Relaxed structures: Au4AgCuAl2

In Au4AgCuAl2, every Au atom was replaced by Ni, Pd or Hg. Each began in the structure of Au4AgCuAl2, and the atoms and the lattice relaxed within its symmetry.

Au4AgCuAl2 (R-3m), unstable to distortion according to a learned potential, relaxed in PBEsol (VASP):
{"group": "R-3m", "cell": {"a": 4.443, "c": 21.906}, "sites": [["Ag", "3b", 0, 0, 0.5], ["Al", "6c", 0, 0, 0.2488], ["Au", "6c", 0, 0, 0.1189], ["Au", "6c", 0, 0, 0.3702], ["Cu", "3a", 0, 0, 0]]}

Hg4AgCuAl2 (R-3m), held on the lattice of Au4AgCuAl2, relaxed in PBEsol (VASP):
{"group": "R-3m", "cell": {"a": 4.443, "c": 21.906}, "sites": [["Ag", "3b", 0, 0, 0.5], ["Al", "6c", 0, 0, 0.2479], ["Cu", "3a", 0, 0, 0], ["Hg", "6c", 0, 0, 0.1202], ["Hg", "6c", 0, 0, 0.3709]]}
